Relaxed structures: CdGa2Se4

Biaxial strain was applied to CdGa2Se4 in the (001) plane. Positive strain is tensile. The atoms and the rest of the lattice relaxed, so that the only stress is the imposed one.

CdGa2Se4 (I-4), -0.5% biaxial strain in the (001) plane, relaxed in PBE (VASP):
{"group": "I-4", "cell": {"a": 5.839, "c": 11.04}, "sites": [["Cd", "2a", 0, 0, 0], ["Ga", "2b", 0, 0, 0.5], ["Ga", "2d", 0, 0.5, 0.75], ["Se", "8g", 0.2262, 0.2395, 0.3619]]}

CdGa2Se4 (I-4), -1% biaxial strain in the (001) plane, relaxed in PBE (VASP):
{"group": "I-4", "cell": {"a": 5.81, "c": 11.099}, "sites": [["Cd", "2a", 0, 0, 0], ["Ga", "2b", 0, 0, 0.5], ["Ga", "2d", 0, 0.5, 0.75], ["Se", "8g", 0.2254, 0.2404, 0.3618]]}

CdGa2Se4 (I-4), -1.5% biaxial strain in the (001) plane, relaxed in PBE (VASP):
{"group": "I-4", "cell": {"a": 5.781, "c": 11.157}, "sites": [["Cd", "2a", 0, 0, 0], ["Ga", "2b", 0, 0, 0.5], ["Ga", "2d", 0, 0.5, 0.75], ["Se", "8g", 0.2246, 0.2414, 0.3618]]}

CdGa2Se4 (I-4), -1.5% biaxial strain in the (001) plane, other dimensions held, relaxed in PBE (VASP):
{"group": "I-4", "cell": {"a": 5.781, "c": 10.983}, "sites": [["Cd", "2a", 0, 0, 0], ["Ga", "2b", 0, 0, 0.5], ["Ga", "2d", 0, 0.5, 0.75], ["Se", "8g", 0.2234, 0.2427, 0.3607]]}
